BaHSI (P63mc)

The starting structure is a calculated one, made by putting other elements into a structure from the Materials Project or the Crystallography Open Database and relaxing it with the learned potential PET-OMat.

r2SCAN: meta-GGA DFT (VASP), gave the structure
HSE06: hybrid DFT (VASP), relaxed for itself
PBEsol: plane-wave DFT (VASP), relaxed for itself

Computing times, on virtual CPUs of a shared Intel Xeon server
Method | k-points | One run
r2SCAN (VASP) | 5×5×2 | not given
r2SCAN (GPAW) | 5×5×2 | 3.7 min on 2 CPUs
PBEsol (VASP) | 5×5×2 | not given
MS-B86bl (VASP) | 5×5×2 | not given
LAK (VASP) | 5×5×2 | not given
DD-PBE0 (VASP) | 3×3×1 | not given
HSE06 (VASP) | 4×4×2 | not given
One run is the wall time to compute the 8-atom cell from scratch, at fixed geometry with those k-points, plus any analysis of its bands, orbitals and charges, which differs between methods. One run of DD-PBE0 (VASP) leaves out the run for its permittivity. Semilocal runs correct the energies, forces and stresses of HSE06 (VASP) for a coarse k-mesh, and a single run's time leaves them out.

Spin-orbit coupling is left out of the properties listed below, though the crystal holds I. The formation energy's elemental references include the I2 molecule and the S8 molecule. The HSE06 k-mesh is coarse, which can put its gap about 0.05 eV off.

Property | Method and value
Band gap (eV) | r2SCAN gives 4.26, HSE06 gives 4.95, PBEsol gives 3.69
Formation energy (eV/atom) | r2SCAN gives −1.552, HSE06 gives −1.474, PBEsol gives −1.386
Volume per atom (Å³) | r2SCAN gives 34.06, HSE06 gives 34.21, PBEsol gives 32.28
Mean static permittivity | PBEsol gives 7.0
Bulk modulus (GPa) | r2SCAN gives 19, PBEsol gives 19
Harmonic-mean electron mass (m_e) | r2SCAN gives 0.753, HSE06 gives 0.725, PBEsol gives 0.720

In r2SCAN the gap is indirect; the valence edge is mainly S p and I p.

At 0 K, PBEsol finds no imaginary vibration at the zone centre.

data_BaHSI
_symmetry_space_group_name_H-M 'P63mc'
_symmetry_Int_Tables_number 186
_cell_length_a 5.26
_cell_length_b 5.26
_cell_length_c 11.373
_cell_angle_alpha 90
_cell_angle_beta 90
_cell_angle_gamma 120
loop_
_atom_site_label
_atom_site_fract_x
_atom_site_fract_y
_atom_site_fract_z
H1 0 0 0.1815
S1 0 0 0.0637
I1 0.3333 0.6667 0.3161
Ba1 0.6667 0.3333 0.4962